Computed properties of RuIrGeSi (P4mm)

The starting structure is that of RuSi (Pm-3m), with 1/2 of the Si replaced by Ge and 1/2 of the Ru replaced by Ir in one ordered arrangement.

How was it computed?
Structure relaxed by PBEsol in our DFT code. Relaxed separately: the machine-learned potential SevenNet-l3i5, r2SCAN (our DFT code) and PBE (GPAW).

Computing times, on virtual CPUs of a shared Intel Xeon (Granite Rapids) server
Method | k-points | One run
PBEsol (our DFT code) | 12×12×6 | 49 s on 1 CPU
PBE (GPAW) | 12×12×6 | not given
r2SCAN (our DFT code) | 12×12×6 | 67 s on 1 CPU
SevenNet-l3i5 | n/a | under 1 s on 1 CPU
One run is the wall time to compute the 4-atom cell from scratch, at fixed geometry with those k-points, plus any analysis of its bands, orbitals and charges, which differs between methods.

The density of states is a broadened average over interpolated bands, and can be 20% or more from the value at the Fermi level itself. The Fermi velocity is from interpolated bands, which at times puts it 10 to 20% too low.

Where are the atoms?
The crystal is tetragonal (P4mm). Its primitive cell in POSCAR format:
RuIrGeSi
1.0
-2.8995 0 0
0 -2.8995 0
0 0 6.3687
Si Ge Ru Ir
1 1 1 1
Direct
0.5 0.5 0.7418
0.5 0.5 0.2605
0 0 0.5211
0 0 0.9766

What does the calculation predict?
Formation energy (eV/atom): PBEsol gives −0.362, SevenNet-l3i5 gives −0.354, r2SCAN gives −0.274, PBE gives −0.284
Volume per atom (Å³): PBEsol gives 13.39, SevenNet-l3i5 gives 13.93, r2SCAN gives 13.48, PBE gives 13.83
Bulk modulus (GPa): PBEsol gives 241
Density of states at E_F (states/eV per atom): PBEsol gives 0.47, r2SCAN gives 0.42, PBE gives 0.50
Shear modulus (GPa): PBEsol gives 62
Debye temperature from elasticity (K): PBEsol gives 319
Highest phonon at Γ (cm⁻¹): PBEsol gives 395, SevenNet-l3i5 gives 330, r2SCAN gives 397
Mean Fermi velocity (10⁵ m/s): PBEsol gives 5.0, r2SCAN gives 5.6, PBE gives 4.7

It has no band gap in PBEsol, and the states at the Fermi level are mainly Ir d and Ru d. Local-orbital optB88-vdW in the program CP2K disagrees on the formation energy, giving −0.126 eV/atom.

What is known of its stability?
At 0 K, PBEsol finds no imaginary vibration at the zone centre, though r2SCAN finds it unstable against strain.